Computed properties of Mo6IrCu (P4/mmm)

The starting structure is that of Mo3Pt (Pm-3m), with Pt replaced by equal parts of Ir and Cu in one ordered arrangement.

PBE: plane-wave DFT (VASP), gave the structure
PET-OMAD-S: machine-learned potential, relaxed for itself
r2SCAN: meta-GGA DFT (VASP), relaxed for itself

Computing times, on virtual CPUs of a shared server
Method | k-points | One run
PBE (VASP) | 10×10×5 | 2.7 min on 2 CPUs
r2SCAN (VASP) | 10×10×5 | 2.3 min on 8 CPUs
PET-OMAD-S | n/a | under 1 s on 1 CPU
One run is the wall time to compute the 8-atom cell from scratch, at fixed geometry with those k-points, plus any analysis of its bands, orbitals and charges, which differs between methods.

The density of states is a broadened average over interpolated bands, and can be 20% or more from the value at the Fermi level itself. The k-mesh alone can make changes of about 3% in the density of states, so its trend here is hardly resolved.

Tetragonal, P4/mmm (No. 123), with a = 3.936 Å, c = 7.822 Å
Cu 1b (0, 0, 1/2)
Mo 1c (1/2, 1/2, 0), 4i (0, 1/2, 0.254), 1d (1/2, 1/2, 1/2)
Ir 1a (0, 0, 0)

Formation energy (eV/atom): PBE gives 0.096, PET-OMAD-S gives 0.110, r2SCAN gives 0.114
Bulk modulus (GPa): PET-OMAD-S gives 250
Density of states within 0.4 eV of E_F (states/eV per atom): PBE gives 0.84, r2SCAN gives 0.76

At 0 K, PBE finds no imaginary vibration at the zone centre. In PBE it is unstable against its elements.